Relaxed structures: MgHgZn2Te4

In MgHgZn2Te4, a fraction x of the Zn atoms was replaced by Cd. Every composition used one cell of 8 atoms with 2 of these sites, and the atoms and the lattice relaxed.

MgHgZn2Te4 (Cm), relaxed in HSE06 (our DFT code):
{"group": "Cm", "cell": {"a": 16.513, "b": 4.463, "c": 7.757, "beta": 117.41}, "sites": [["Hg", "2a", 0.2473, 0.5, 0.0811], ["Mg", "2a", 0.0022, 0.5, 0.1675], ["Te", "2a", 0.1804, 0, 0.833], ["Te", "2a", 0.1924, 0.5, 0.3756], ["Te", "2a", 0.4371, 0, 0.763], ["Te", "2a", 0.4399, 0.5, 0.2805], ["Zn", "2a", 0.2538, 0, 0.588], ["Zn", "2a", 0.4969, 0.5, 0.6613]]}

MgHgZn2Te4 (Cm), relaxed in PBEsol (our DFT code):
{"group": "Cm", "cell": {"a": 16.325, "b": 4.419, "c": 7.683, "beta": 117.22}, "sites": [["Hg", "2a", 0.2461, 0.5, 0.0811], ["Mg", "2a", 0.0025, 0.5, 0.1664], ["Te", "2a", 0.1797, 0, 0.8311], ["Te", "2a", 0.1935, 0.5, 0.3802], ["Te", "2a", 0.4374, 0, 0.7606], ["Te", "2a", 0.4392, 0.5, 0.2809], ["Zn", "2a", 0.2548, 0, 0.5897], ["Zn", "2a", 0.4968, 0.5, 0.66]]}

MgHgZn2Te4 (Cm), relaxed in r2SCAN (our DFT code):
{"group": "Cm", "cell": {"a": 16.464, "b": 4.451, "c": 7.743, "beta": 117.27}, "sites": [["Hg", "2a", 0.2469, 0.5, 0.0809], ["Mg", "2a", 0.0025, 0.5, 0.1675], ["Te", "2a", 0.1795, 0, 0.8304], ["Te", "2a", 0.193, 0.5, 0.3782], ["Te", "2a", 0.4371, 0, 0.7624], ["Te", "2a", 0.4401, 0.5, 0.2813], ["Zn", "2a", 0.2544, 0, 0.5888], ["Zn", "2a", 0.4966, 0.5, 0.6604]]}

MgHgZn2Te4 (Cm), relaxed in AM05 (VASP):
{"group": "Cm", "cell": {"a": 16.403, "b": 4.44, "c": 7.718, "beta": 117.29}, "sites": [["Hg", "2a", 0.2462, 0.5, 0.0806], ["Mg", "2a", 0.0024, 0.5, 0.1672], ["Te", "2a", 0.1798, 0, 0.8311], ["Te", "2a", 0.1935, 0.5, 0.3793], ["Te", "2a", 0.4373, 0, 0.7611], ["Te", "2a", 0.4394, 0.5, 0.2813], ["Zn", "2a", 0.2546, 0, 0.5891], ["Zn", "2a", 0.4968, 0.5, 0.6603]]}

MgHgZn2Te4 (Cm), relaxed in BEEF-vdW (VASP):
{"group": "Cm", "cell": {"a": 16.784, "b": 4.536, "c": 7.88, "beta": 117.29}, "sites": [["Hg", "2a", 0.2476, 0.5, 0.0814], ["Mg", "2a", 0.0027, 0.5, 0.1684], ["Te", "2a", 0.179, 0, 0.8293], ["Te", "2a", 0.192, 0.5, 0.3773], ["Te", "2a", 0.4371, 0, 0.7644], ["Te", "2a", 0.4415, 0.5, 0.2807], ["Zn", "2a", 0.2542, 0, 0.5885], ["Zn", "2a", 0.496, 0.5, 0.66]]}

MgHgZn2Te4 (Cm), relaxed in LDA (SIESTA):
{"group": "Cm", "cell": {"a": 16.082, "b": 4.378, "c": 7.558, "beta": 117.54}, "sites": [["Hg", "2a", 0.24, 0.5, 0.0773], ["Mg", "2a", 0.0058, 0.5, 0.1718], ["Te", "2a", 0.1785, 0, 0.8305], ["Te", "2a", 0.1975, 0.5, 0.3895], ["Te", "2a", 0.4348, 0.5, 0.2694], ["Te", "2a", 0.4409, 0, 0.7623], ["Zn", "2a", 0.258, 0, 0.5983], ["Zn", "2a", 0.4945, 0.5, 0.6508]]}

MgHgZnCdTe4 (Cm), relaxed in PBEsol (our DFT code):
{"group": "Cm", "cell": {"a": 16.692, "b": 4.499, "c": 7.817, "beta": 117.9}, "sites": [["Cd", "2a", 0.2564, 0, 0.924], ["Hg", "2a", 0.2472, 0.5, 0.4125], ["Mg", "2a", 0.4969, 0, 0.8288], ["Te", "2a", 0.18, 0, 0.5181], ["Te", "2a", 0.1851, 0.5, 0.0134], ["Te", "2a", 0.4382, 0.5, 0.5923], ["Te", "2a", 0.4462, 0, 0.1249], ["Zn", "2a", 0.0001, 0, 0.3359]]}

MgHgZnCdTe4 (Cm), relaxed in r2SCAN (our DFT code):
{"group": "Cm", "cell": {"a": 16.848, "b": 4.535, "c": 7.872, "beta": 117.85}, "sites": [["Cd", "2a", 0.256, 0, 0.9237], ["Hg", "2a", 0.248, 0.5, 0.4138], ["Mg", "2a", 0.4975, 0, 0.8292], ["Te", "2a", 0.1794, 0, 0.5171], ["Te", "2a", 0.1845, 0.5, 0.0135], ["Te", "2a", 0.439, 0.5, 0.5944], ["Te", "2a", 0.4459, 0, 0.1229], ["Zn", "2a", 0.4998, 0.5, 0.3354]]}

MgHgZnCdTe4 (Cm), relaxed in AM05 (VASP):
{"group": "Cm", "cell": {"a": 16.767, "b": 4.523, "c": 7.855, "beta": 117.9}, "sites": [["Cd", "2a", 0.2558, 0, 0.9233], ["Hg", "2a", 0.2474, 0.5, 0.413], ["Mg", "2a", 0.4972, 0, 0.8291], ["Te", "2a", 0.18, 0, 0.5176], ["Te", "2a", 0.1852, 0.5, 0.0142], ["Te", "2a", 0.4385, 0.5, 0.5929], ["Te", "2a", 0.4458, 0, 0.1242], ["Zn", "2a", 0.5, 0.5, 0.3357]]}

MgHgZnCdTe4 (Cm), relaxed in BEEF-vdW (VASP):
{"group": "Cm", "cell": {"a": 17.163, "b": 4.62, "c": 8.005, "beta": 117.73}, "sites": [["Cd", "2a", 0.2554, 0, 0.5877], ["Hg", "2a", 0.2491, 0.5, 0.083], ["Mg", "2a", 0.4982, 0, 0.1662], ["Te", "2a", 0.1786, 0, 0.8411], ["Te", "2a", 0.1837, 0.5, 0.3551], ["Te", "2a", 0.4407, 0.5, 0.2827], ["Te", "2a", 0.4451, 0, 0.7702], ["Zn", "2a", 0.4991, 0.5, 0.6638]]}

MgHgZnCdTe4 (Cm), relaxed in LDA (SIESTA):
{"group": "Cm", "cell": {"a": 16.327, "b": 4.443, "c": 7.684, "beta": 117.36}, "sites": [["Cd", "2a", 0.2623, 0, 0.9262], ["Hg", "2a", 0.2395, 0.5, 0.4043], ["Mg", "2a", 0.4995, 0, 0.8249], ["Te", "2a", 0.1787, 0, 0.5211], ["Te", "2a", 0.1886, 0.5, 0.0117], ["Te", "2a", 0.4319, 0.5, 0.5909], ["Te", "2a", 0.4518, 0, 0.1303], ["Zn", "2a", 0.4978, 0.5, 0.3406]]}

MgHgCd2Te4 (Cm), relaxed in HSE06 (our DFT code):
{"group": "Cm", "cell": {"a": 17.101, "b": 4.625, "c": 7.997, "beta": 117.8}, "sites": [["Cd", "2a", 0.2501, 0, 0.5816], ["Cd", "2a", 0.4996, 0.5, 0.6666], ["Hg", "2a", 0.2512, 0.5, 0.0851], ["Mg", "2a", 0.499, 0, 0.1661], ["Te", "2a", 0.1851, 0.5, 0.3517], ["Te", "2a", 0.1877, 0, 0.8545], ["Te", "2a", 0.4378, 0, 0.7745], ["Te", "2a", 0.4395, 0.5, 0.27]]}

MgHgCd2Te4 (Cm), relaxed in PBEsol (our DFT code):
{"group": "Cm", "cell": {"a": 16.948, "b": 4.588, "c": 7.922, "beta": 117.77}, "sites": [["Cd", "2a", 0.2507, 0, 0.5822], ["Cd", "2a", 0.4995, 0.5, 0.6662], ["Hg", "2a", 0.2506, 0.5, 0.0844], ["Mg", "2a", 0.4991, 0, 0.1665], ["Te", "2a", 0.1859, 0.5, 0.3539], ["Te", "2a", 0.1873, 0, 0.8532], ["Te", "2a", 0.438, 0, 0.7731], ["Te", "2a", 0.4389, 0.5, 0.2705]]}

MgHgCd2Te4 (Cm), relaxed in r2SCAN (our DFT code):
{"group": "Cm", "cell": {"a": 17.103, "b": 4.627, "c": 7.992, "beta": 117.76}, "sites": [["Cd", "2a", 0.2504, 0, 0.5819], ["Cd", "2a", 0.4993, 0.5, 0.6661], ["Hg", "2a", 0.2513, 0.5, 0.0851], ["Mg", "2a", 0.4991, 0, 0.1663], ["Te", "2a", 0.185, 0.5, 0.3526], ["Te", "2a", 0.1873, 0, 0.8535], ["Te", "2a", 0.4379, 0, 0.7745], ["Te", "2a", 0.4398, 0.5, 0.2699]]}

MgHgCd2Te4 (Cm), relaxed in AM05 (VASP):
{"group": "Cm", "cell": {"a": 17.035, "b": 4.611, "c": 7.965, "beta": 117.78}, "sites": [["Cd", "2a", 0.2505, 0, 0.5821], ["Cd", "2a", 0.4995, 0.5, 0.6663], ["Hg", "2a", 0.2506, 0.5, 0.0843], ["Mg", "2a", 0.4991, 0, 0.1665], ["Te", "2a", 0.1859, 0.5, 0.3535], ["Te", "2a", 0.1874, 0, 0.8535], ["Te", "2a", 0.4379, 0, 0.7733], ["Te", "2a", 0.439, 0.5, 0.2705]]}

MgHgCd2Te4 (Cm), relaxed in LDA (SIESTA):
{"group": "Cm", "cell": {"a": 16.634, "b": 4.526, "c": 7.809, "beta": 117.81}, "sites": [["Cd", "2a", 0.2537, 0, 0.9183], ["Cd", "2a", 0.496, 0.5, 0.3346], ["Hg", "2a", 0.2454, 0.5, 0.4139], ["Mg", "2a", 0.003, 0.5, 0.8303], ["Te", "2a", 0.1851, 0, 0.5209], ["Te", "2a", 0.1904, 0.5, 0.0207], ["Te", "2a", 0.4349, 0.5, 0.6072], ["Te", "2a", 0.4415, 0, 0.1042]]}
